Crystal record: Sn2GePb5 (Cmm2)

Sn2GePb5 was derived from Sn2GeSi5 (Cmm2; itself made from GeSi7 by substitution) by replacing Si by Pb.

How was it computed?
r2SCAN: meta-GGA DFT (our DFT code), gave the structure
HSE06: hybrid DFT (our DFT code), relaxed for itself
PBEsol: plane-wave DFT (our DFT code), relaxed for itself
HSEsol+SOC: hybrid DFT (our DFT code), relaxed for itself

Computing times, on virtual CPUs of a shared AMD EPYC server
Method | k-points | One run
r2SCAN (our DFT code) | 6×6×6 | 3.7 min on 1 CPU
PBEsol (our DFT code) | 6×6×6 | 2.5 min on 1 CPU
SCAN+rVV10 (VASP) | 6×6×6 | not given
r2SCAN+SOC (our DFT code) | 6×6×6 | 2.2 min on 4 CPUs
HSE06 (our DFT code) | 6×6×6 | 78 s on 12 CPUs
HSEsol+SOC (our DFT code) | 6×6×6 | 8.7 min on 16 CPUs
One run is the wall time to compute the 8-atom cell from scratch, at fixed geometry with those k-points, plus any analysis of its bands, orbitals and charges, which differs between methods.

HSE06 tends to make a metal's bands too wide and its moments too large, so a GGA is often nearer to measurement. HSEsol+SOC tends to make a metal's bands too wide and its moments too large, so a GGA is often nearer to measurement. HSEsol is HSE06's screened hybrid on PBEsol in place of PBE. The density of states is a broadened average over interpolated bands, and can be 20% or more from the value at the Fermi level itself.

Where are the atoms?
The crystal is orthorhombic (Cmm2). Its primitive cell in POSCAR format:
Sn2GePb5
1.0
4.7526 -4.7073 0
4.7526 4.7073 0
0 0 6.7348
Pb Ge Sn
5 1 2
Direct
0 0.5 0.4918
0.5 0 0.4918
0.5 0.5 0.0055
0.238 0.238 0.7635
0.762 0.762 0.7635
0 0 0.0068
0.7627 0.2373 0.2385
0.2373 0.7627 0.2385

What does the calculation predict?
Formation energy (eV/atom): r2SCAN gives 0.163, HSE06 gives 0.208, PBEsol gives 0.247
Volume per atom (Å³): r2SCAN gives 37.67, HSE06 gives 37.44, PBEsol gives 37.10, HSEsol+SOC gives 36.21
Density of states at E_F (states/eV per atom): r2SCAN gives 0.20, HSE06 gives 0.16, PBEsol gives 0.23, HSEsol+SOC gives 0.13
Highest phonon at Γ (cm⁻¹): r2SCAN gives 185, HSE06 gives 189, PBEsol gives 185

It has no band gap in r2SCAN. It has none in HSE06 or HSEsol+SOC either.

What is known of its stability?
At 0 K, r2SCAN finds a vibration that is very soft or unstable, though local-orbital LDA in the program CP2K finds no imaginary vibration at the zone centre. In r2SCAN it is unstable against its elements.